La6PtSe5 (C2/m)

The starting structure is a calculated one from the Alexandria database (agm006120542).

How was it computed?
Structure relaxed by r2SCAN in our DFT code. Relaxed separately: PBEsol (our DFT code) and the machine-learned potential PET-OMat-S.

Computing times, on virtual CPUs of a shared AMD EPYC server
Method | k-points | One run
r2SCAN (our DFT code) | 5×5×4 | 2.3 min on 1 CPU
r2SCAN (VASP) | 5×5×4 | not given
PBEsol (our DFT code) | 5×5×4 | 97 s on 1 CPU
r2SCAN+SOC (our DFT code) | 5×5×4 | 3.1 min on 6 CPUs
OFR2 (VASP) | 5×5×4 | not given
HSE06 (VASP) | 3×3×3 | not given
PET-OMat-S | n/a | under 1 s on 1 CPU
One run is the wall time to compute the 12-atom cell from scratch, at fixed geometry with those k-points, plus any analysis of its bands, orbitals and charges, which differs between methods.

The density of states is a broadened average over interpolated bands, and can be 20% or more from the value at the Fermi level itself.

What does the calculation predict?
Property | r2SCAN | PBEsol | PET-OMat-S
Formation energy (eV/atom) | −2.098 | −1.856 | −1.851
Volume per atom (Å³) | 28.64 | 27.29 | 28.59
Bulk modulus (GPa) | n/a | 75 | 64
Density of states within 0.4 eV of E_F (states/eV per atom) | 0.60 | 0.58 | n/a
Shear modulus (GPa) | n/a | 34 | 28
Debye temperature from elasticity (K) | n/a | 239 | 220
Highest phonon at Γ (cm⁻¹) | n/a | 179 | 164

It has no band gap in r2SCAN.

What is known of its stability?
At 0 K, PBEsol finds no imaginary vibration at the zone centre.

Where are the atoms?
data_La6PtSe5
_symmetry_space_group_name_H-M 'C2/m'
_symmetry_Int_Tables_number 12
_cell_length_a 7.514
_cell_length_b 12.961
_cell_length_c 7.491
_cell_angle_alpha 90
_cell_angle_beta 109.6
_cell_angle_gamma 90
loop_
_atom_site_label
_atom_site_fract_x
_atom_site_fract_y
_atom_site_fract_z
Se1 0 0.5 0.5
Se2 0 0.3342 0
Se3 0 0.172 0.5
La1 0.2436 0 0.7532
La2 0.2425 0.1623 0.243
Pt1 0 0 0